Relaxed structures: B2AlP2As

A uniaxial stress strained B2AlP2As along [0001]. Positive strain is tensile. Indices refer to the conventional cell of the ordered crystal (P3m1). The atoms and the rest of the lattice relaxed, so that the only stress is the imposed one.

B2AlP2As (P3m1), -1.2% uniaxial strain along [0001], relaxed in PBE (GPAW):
{"group": "P3m1", "cell": {"a": 3.492, "c": 8.669}, "sites": [["Al", "1b", "1/3", "2/3", 0.3372], ["As", "1b", "1/3", "2/3", 0.0536], ["B", "1a", 0, 0, 0.9748], ["B", "1c", "2/3", "1/3", 0.6805], ["P", "1a", 0, 0, 0.7502], ["P", "1c", "2/3", "1/3", 0.4537]]}

B2AlP2As (P3m1), +1.2% uniaxial strain along [0001], relaxed in PBE (GPAW):
{"group": "P3m1", "cell": {"a": 3.478, "c": 8.879}, "sites": [["Al", "1b", "1/3", "2/3", 0.3373], ["As", "1b", "1/3", "2/3", 0.0535], ["B", "1a", 0, 0, 0.973], ["B", "1c", "2/3", "1/3", 0.68], ["P", "1a", 0, 0, 0.7507], ["P", "1c", "2/3", "1/3", 0.4555]]}

B2AlP2As (P3m1), +2.4% uniaxial strain along [0001], relaxed in PBE (GPAW):
{"group": "P3m1", "cell": {"a": 3.472, "c": 8.985}, "sites": [["Al", "1b", "1/3", "2/3", 0.3375], ["As", "1b", "1/3", "2/3", 0.0533], ["B", "1a", 0, 0, 0.9722], ["B", "1c", "2/3", "1/3", 0.6798], ["P", "1a", 0, 0, 0.7509], ["P", "1c", "2/3", "1/3", 0.4563]]}

B2AlP2As (P3m1), +2.4% uniaxial strain along [0001], other dimensions held, relaxed in PBE (GPAW):
{"group": "P3m1", "cell": {"a": 3.485, "c": 8.985}, "sites": [["Al", "1b", "1/3", "2/3", 0.3379], ["As", "1b", "1/3", "2/3", 0.0533], ["B", "1a", 0, 0, 0.9723], ["B", "1c", "2/3", "1/3", 0.6797], ["P", "1a", 0, 0, 0.7509], ["P", "1c", "2/3", "1/3", 0.456]]}
